Crystal record: NiBF5 (P4/n)

The starting structure is that of AgBF5 (P4/n), with Ag replaced by Ni.

Method
VASP relaxed the atoms and the lattice in PBE+U, with PBE PAW potentials (B, F, Ni_pv), a 520 eV cutoff, Gaussian smearing of 0.05 eV, U = 6.2 eV on Ni d and 4×4×3 k-points along the computed cell's own vectors. r2SCAN was run once at that geometry, with no U, from the same starting spins. The spins are collinear and spin–orbit coupling is left out, so no moment has an orbital part. An atom's moment is the part within a sphere round it, so the atoms' moments needn't add up to the cell's. In a test, such moments on V to Ni lay typically 0.2 to 0.4 μB from measured ordered moments. In a test, a search of spin orders like the one below ended with antiparallel spins for three in four known antiferromagnets, and with parallel ones for seven in eight ferromagnets.

Computing times, on virtual CPUs of a shared server
Method | k-points | Work | Runs | Total CPU time
PBE+U (VASP) | 4×4×3 | 1 cell of 28 atoms, relaxed | 9 | 4.2 h
r2SCAN (VASP) | 4×4×3 | 1 cell of 28 atoms, fixed geometry | 1 | 59 min
A total includes any relaxation, mostly from another method's geometry, and further runs for band edges, spin states, other properties or references, whose cells and meshes can differ.

The PBE+U formation energy is against the pure elements, each relaxed by the same method but with no U on Ni. It includes the fitted corrections of Wang et al. (2021) that the Materials Project uses: −0.462 eV for each F and −2.541 eV for each Ni. In a test on known compounds, such values lay typically 0.05 eV per atom from measured enthalpies, and over 0.18 in one case of ten. It doesn't show whether the crystal is stable against other compounds.

Structure
The crystal is tetragonal (P4/n). Its 28-atom cell in fractional coordinates:
a, b, c = 6.415, 6.415, 7.799 Å; α, β, γ = 90°, 90°, 90°
B 0 0 0
B 0.5 0.5 0
B 0 0 0.5
B 0.5 0.5 0.5
F 0.5 0 0.3477
F 0 0.5 0.1523
F 0.6765 0.5397 0.3959
F 0.0397 0.8235 0.3959
F 0.5397 0.3235 0.1041
F 0.1765 0.0397 0.1041
F 0.8235 0.9603 0.1041
F 0.4603 0.6765 0.1041
F 0.9603 0.1765 0.3959
F 0.3235 0.4603 0.3959
F 0.5 0 0.8477
F 0 0.5 0.6523
F 0.6765 0.5397 0.8959
F 0.0397 0.8235 0.8959
F 0.5397 0.3235 0.6041
F 0.1765 0.0397 0.6041
F 0.8235 0.9603 0.6041
F 0.4603 0.6765 0.6041
F 0.9603 0.1765 0.8959
F 0.3235 0.4603 0.8959
Ni 0 0.5 0.4027
Ni 0.5 0 0.0973
Ni 0 0.5 0.9027
Ni 0.5 0 0.5973

Spin moments in μB, in the same order of atoms:
PBE+U: 0.00 0.00 0.00 0.00 0.00 0.00 0.02 0.02 0.02 0.02 0.02 0.02 0.02 0.02 0.00 0.00 −0.02 −0.02 −0.02 −0.02 −0.02 −0.02 −0.02 −0.02 1.86 1.86 −1.86 −1.86
r2SCAN: 0.00 0.00 0.00 0.00 0.00 0.00 0.02 0.02 0.02 0.02 0.02 0.02 0.02 0.02 0.00 0.00 −0.02 −0.02 −0.02 −0.02 −0.02 −0.02 −0.02 −0.02 1.78 1.78 −1.78 −1.78

Results
Net spin moment of the 28-atom cell: PBE+U gives 0.00 μB, r2SCAN gives 0.00 μB
Formation energy: PBE+U gives −2.791 eV/atom
Volume: PBE+U gives 11.46 Å³ per atom

In PBE+U the state given has antiparallel spins that cancel, and a gap at the computed k-points. Its spins started with sizes of 3 μB on Ni. The cell was doubled to hold this order. The crystal was first relaxed from a start with parallel spins, and two other patterns of signs were then tried at that geometry. The lower lay 16 meV per atom of Ni below the first state, so it was relaxed in its turn and is the one given. The first had parallel spins, with a net moment of 8.00 μB for this cell. An order that wasn't tried may lie lower. The relaxation kept the symmetry of the atoms and their starting spins. Any distortions of under 0.02 Å were then averaged out.